Relaxed structures: GaCl

One point defect at a time was put into GaCl: Cl vacancy; Cl-on-Ga antisite; Ga interstitial. The perfect cell has 32 atoms. Its lattice was held, and the atoms relaxed.

GaCl (C2/m), relaxed in rVV10 (our DFT code):
{"group": "C2/m", "cell": {"a": 9.013, "b": 4.737, "c": 5.814, "beta": 118.17}, "sites": [["Cl", "4i", 0.0993, 0, 0.3251], ["Ga", "4i", 0.2007, 0, 0.996]]}

GaCl (C2/m), relaxed in vdW-DF3-opt2 (Quantum ESPRESSO):
{"group": "C2/m", "cell": {"a": 8.801, "b": 4.656, "c": 5.919, "beta": 116.85}, "sites": [["Cl", "4i", 0.0961, 0, 0.3157], ["Ga", "4i", 0.2008, 0, 0.9982]]}

GaCl (C2/m), relaxed in HSE06+D3(BJ) (our DFT code):
{"group": "C2/m", "cell": {"a": 8.748, "b": 4.608, "c": 5.913, "beta": 116.77}, "sites": [["Cl", "4i", 0.0951, 0, 0.312], ["Ga", "4i", 0.1992, 0, 0.9985]]}

A neutral Cl vacancy in GaCl (C2/m), 32-atom cell, relaxed in rVV10 (our DFT code):
31
Lattice="0 -9.4732 0 -9.0126 -4.7366 0.0196 -3.5459 0 -10.2421" pbc="T T T"
Ga -5.048 -4.737 -9.978
Ga -6.072 -7.072 -9.906
Ga -6.072 -2.402 -9.906
Ga -6.783 -9.473 -9.596
Cl -8.339 -6.573 -8.578
Cl -8.339 -2.9 -8.578
Cl -3.033 -4.737 -8.524
Cl -6.018 -9.473 -6.932
Cl -11.135 -12.208 -6.771
Cl -11.135 -6.738 -6.771
Cl -5.921 -4.737 -6.736
Ga -9.01 -11.898 -5.615
Ga -8.22 -9.473 -5.63
Ga -9.01 -7.048 -5.615
Ga -8.046 -4.737 -5.476
Ga -4.316 -4.737 -4.834
Ga -4.47 -9.473 -4.745
Ga -3.53 -7.143 -4.741
Ga -3.53 -2.33 -4.741
Cl -6.608 -9.473 -3.65
Cl -1.424 -7.166 -3.552
Cl -1.424 -2.307 -3.552
Cl -6.552 -4.737 -3.428
Cl -4.225 -6.973 -1.703
Cl -4.225 -2.5 -1.703
Cl -8.927 -9.473 -1.562
Cl -0.446 -9.473 -0.8
Ga -7.15 -4.737 -0.686
Ga -6.235 -11.898 -0.283
Ga -6.235 -7.048 -0.283
Ga -6.909 -9.473 -0.13

A neutral Cl vacancy in GaCl (C2/m), 32-atom cell, relaxed in r2SCAN+D3(BJ) (our DFT code):
31
Lattice="0 -9.2003 0 -8.7141 -4.6001 -0.0046 -3.4572 0 -10.7846" pbc="T T T"
Ga -4.859 -4.6 -10.422
Ga -5.996 -6.817 -10.298
Ga -5.996 -2.384 -10.298
Ga -6.633 -9.2 -10.179
Cl -8.202 -6.345 -9.166
Cl -8.202 -2.855 -9.166
Cl -11.559 -9.2 -9.133
Cl -5.801 -9.2 -7.136
Cl -10.822 -11.758 -7.025
Cl -10.822 -6.643 -7.025
Cl -5.689 -4.6 -7.011
Ga -8.739 -11.536 -5.878
Ga -7.909 -9.2 -5.919
Ga -8.739 -6.865 -5.878
Ga -7.778 -4.6 -5.831
Ga -4.397 -9.2 -5.01
Ga -3.431 -6.933 -5.004
Ga -4.249 -4.6 -5.02
Ga -3.431 -2.267 -5.004
Cl -6.48 -9.2 -3.891
Cl -1.352 -6.96 -3.849
Cl -1.352 -2.24 -3.849
Cl -6.376 -4.6 -3.742
Cl -3.926 -6.705 -1.664
Cl -3.926 -2.495 -1.664
Cl -8.715 -9.2 -1.535
Cl -0.443 -9.2 -1.061
Ga -6.932 -4.6 -0.861
Ga -5.966 -11.571 -0.424
Ga -5.966 -6.83 -0.424
Ga -6.606 -9.2 -0.235

A neutral Cl vacancy in GaCl (C2/m), 32-atom cell, relaxed in HSE06+D3(BJ) (our DFT code):
31
Lattice="0 -9.2166 0 -8.7482 -4.6083 0.0183 -3.444 0 -10.5524" pbc="T T T"
Ga -4.861 -4.608 -10.175
Ga -6.025 -6.802 -10.065
Ga -6.025 -2.415 -10.065
Ga -6.389 -9.217 -9.682
Cl -11.618 -9.217 -8.893
Cl -8.2 -6.363 -8.938
Cl -8.2 -2.853 -8.938
Cl -5.793 -9.217 -7.038
Cl -10.881 -11.824 -6.892
Cl -10.881 -6.609 -6.892
Cl -5.682 -4.608 -6.88
Ga -7.953 -9.217 -5.856
Ga -8.764 -11.565 -5.819
Ga -8.764 -6.868 -5.819
Ga -7.787 -4.608 -5.73
Ga -3.412 -6.944 -4.864
Ga -4.241 -4.608 -4.89
Ga -3.412 -2.272 -4.864
Ga -4.367 -9.217 -4.79
Cl -6.499 -9.217 -3.804
Cl -1.312 -6.967 -3.771
Cl -1.312 -2.25 -3.771
Cl -6.389 -4.608 -3.636
Cl -3.947 -6.787 -1.619
Cl -3.947 -2.429 -1.619
Cl -8.805 -9.217 -1.515
Cl -0.468 -9.217 -0.945
Ga -6.971 -4.608 -0.854
Ga -6.016 -11.587 -0.411
Ga -6.016 -6.846 -0.411
Ga -6.701 -9.217 -0.267

A neutral Cl-on-Ga antisite in GaCl (C2/m), 32-atom cell, spin-polarized, relaxed in rVV10 (our DFT code):
32
Lattice="0 -9.4732 0 -9.0126 -4.7366 0.0196 -3.5459 0 -10.2421" pbc="T T T"
Ga -9.784 -11.822 -10.098
Ga -10.913 -9.473 -10.147
Ga -9.784 -7.124 -10.098
Cl -9.871 -4.737 -10.045
Cl -7.893 -11.562 -8.561
Cl -7.893 -7.384 -8.561
Cl -3.735 -9.473 -8.488
Cl -3.723 -4.737 -8.525
Cl -10.698 -11.886 -6.782
Cl -10.698 -7.06 -6.782
Cl -6.566 -4.737 -6.782
Cl -6.38 -9.473 -6.658
Ga -4.62 -4.737 -5.406
Ga -3.616 -7.075 -5.288
Ga -3.616 -2.398 -5.288
Ga -4.47 -9.473 -5.219
Ga -9.036 -11.815 -4.97
Ga -8.071 -9.473 -4.961
Ga -9.036 -7.131 -4.97
Ga -8.192 -4.737 -4.775
Cl -1.939 -6.888 -3.508
Cl -6.146 -4.737 -3.489
Cl -1.939 -2.585 -3.508
Cl -6.241 -9.473 -3.418
Cl -9.06 -4.737 -1.886
Cl -4.533 -7.285 -1.673
Cl -4.533 -2.188 -1.673
Cl -9.065 -9.473 -1.63
Ga -1.495 -9.473 -0.118
Ga -2.7 -7.23 -0.114
Ga -2.7 -2.243 -0.114
Ga -1.991 -4.737 -0.026

A neutral Cl-on-Ga antisite in GaCl (C2/m), 32-atom cell, spin-polarized, relaxed in r2SCAN+D3(BJ) (our DFT code):
32
Lattice="0 -9.2003 0 -8.7141 -4.6001 -0.0046 -3.4572 0 -10.7846" pbc="T T T"
Ga -10.492 -9.2 -10.428
Ga -9.412 -11.492 -10.331
Ga -9.412 -6.908 -10.331
Cl -9.663 -4.6 -10.056
Cl -7.324 -11.283 -9.211
Cl -7.324 -7.117 -9.211
Cl -3.809 -4.6 -9.158
Cl -4.095 -9.2 -9.149
Cl -10.121 -11.404 -7
Cl -10.121 -6.997 -7
Cl -6.557 -4.6 -6.987
Cl -6.524 -9.2 -6.87
Ga -4.407 -9.2 -5.876
Ga -3.503 -6.876 -5.858
Ga -4.516 -4.6 -5.871
Ga -3.503 -2.325 -5.858
Ga -8.786 -11.479 -4.945
Ga -7.793 -9.2 -4.874
Ga -8.786 -6.921 -4.945
Ga -7.908 -4.6 -4.892
Cl -5.791 -4.6 -3.851
Cl -5.715 -9.2 -3.794
Cl -2.159 -6.835 -3.806
Cl -2.159 -2.365 -3.806
Cl -8.504 -4.6 -1.932
Cl -8.438 -9.2 -1.652
Cl -4.678 -6.879 -1.595
Cl -4.678 -2.322 -1.595
Ga -1.513 -9.2 -0.462
Ga -2.632 -6.98 -0.449
Ga -1.786 -4.6 -0.385
Ga -2.632 -2.22 -0.449

A neutral Ga interstitial in GaCl (C2/m), 32-atom cell, relaxed in rVV10 (our DFT code):
{"group": "C2/m", "cell": {"a": 18.025, "b": 9.473, "c": 10.839, "beta": 108.97}, "sites": [["Cl", "4i", 0.0918, 0, 0.0981], ["Cl", "4i", 0.0982, 0.5, 0.073], ["Cl", "4i", 0.1431, 0.5, 0.3976], ["Cl", "4i", 0.1701, 0, 0.4211], ["Cl", "8j", 0.0921, 0.263, 0.5952], ["Cl", "8j", 0.1603, 0.2133, 0.9169], ["Ga", "2c", 0, 0, 0.5], ["Ga", "4i", 0.0112, 0.5, 0.2102], ["Ga", "4i", 0.0312, 0, 0.2745], ["Ga", "4i", 0.2251, 0.5, 0.2634], ["Ga", "4i", 0.2286, 0, 0.2403], ["Ga", "8j", 0.0238, 0.2467, 0.7695], ["Ga", "8j", 0.2273, 0.2468, 0.7553]]}

A neutral Ga interstitial in GaCl (C2/m), 32-atom cell, relaxed in vdW-DF3-opt2 (Quantum ESPRESSO):
{"group": "C2/m", "cell": {"a": 17.603, "b": 9.312, "c": 11.112, "beta": 108.11}, "sites": [["Cl", "4i", 0.0913, 0.5, 0.6039], ["Cl", "4i", 0.0989, 0, 0.5761], ["Cl", "4i", 0.1401, 0, 0.8907], ["Cl", "4i", 0.172, 0.5, 0.9165], ["Cl", "8j", 0.0934, 0.2354, 0.0991], ["Cl", "8j", 0.159, 0.2905, 0.4116], ["Ga", "2b", 0, 0.5, 0], ["Ga", "4i", 0.0113, 0, 0.7096], ["Ga", "4i", 0.0327, 0.5, 0.7827], ["Ga", "4i", 0.2234, 0, 0.7597], ["Ga", "4i", 0.2273, 0.5, 0.7367], ["Ga", "8j", 0.0238, 0.254, 0.2665], ["Ga", "8j", 0.2273, 0.2532, 0.256]]}

A neutral Ga interstitial in GaCl (C2/m), 32-atom cell, relaxed in r2SCAN+D3(BJ) (our DFT code):
{"group": "C2/m", "cell": {"a": 17.428, "b": 9.2, "c": 11.325, "beta": 107.8}, "sites": [["Cl", "4i", 0.0908, 0.5, 0.6064], ["Cl", "4i", 0.0985, 0, 0.5825], ["Cl", "4i", 0.1426, 0, 0.8887], ["Cl", "4i", 0.1702, 0.5, 0.911], ["Cl", "8j", 0.0952, 0.2323, 0.1019], ["Cl", "8j", 0.1571, 0.2843, 0.4071], ["Ga", "2b", 0, 0.5, 0], ["Ga", "4i", 0.0162, 0, 0.718], ["Ga", "4i", 0.0308, 0.5, 0.7867], ["Ga", "4i", 0.2237, 0, 0.7559], ["Ga", "4i", 0.2238, 0.5, 0.7351], ["Ga", "8j", 0.0246, 0.2527, 0.2622], ["Ga", "8j", 0.2271, 0.2514, 0.2568]]}

A neutral Ga interstitial in GaCl (C2/m), 32-atom cell, relaxed in HSE06+D3(BJ) (our DFT code):
{"group": "C2/m", "cell": {"a": 17.496, "b": 9.217, "c": 11.1, "beta": 107.96}, "sites": [["Cl", "4i", 0.0919, 0.5, 0.6001], ["Cl", "4i", 0.0986, 0, 0.582], ["Cl", "4i", 0.1458, 0, 0.8935], ["Cl", "4i", 0.1658, 0.5, 0.9103], ["Cl", "8j", 0.0945, 0.2319, 0.1004], ["Cl", "8j", 0.1577, 0.2751, 0.4104], ["Ga", "2b", 0, 0.5, 0], ["Ga", "4i", 0.0194, 0, 0.7227], ["Ga", "4i", 0.0278, 0.5, 0.7762], ["Ga", "4i", 0.223, 0.5, 0.7365], ["Ga", "4i", 0.2252, 0, 0.7557], ["Ga", "8j", 0.0256, 0.2514, 0.2641], ["Ga", "8j", 0.2266, 0.2501, 0.2556]]}
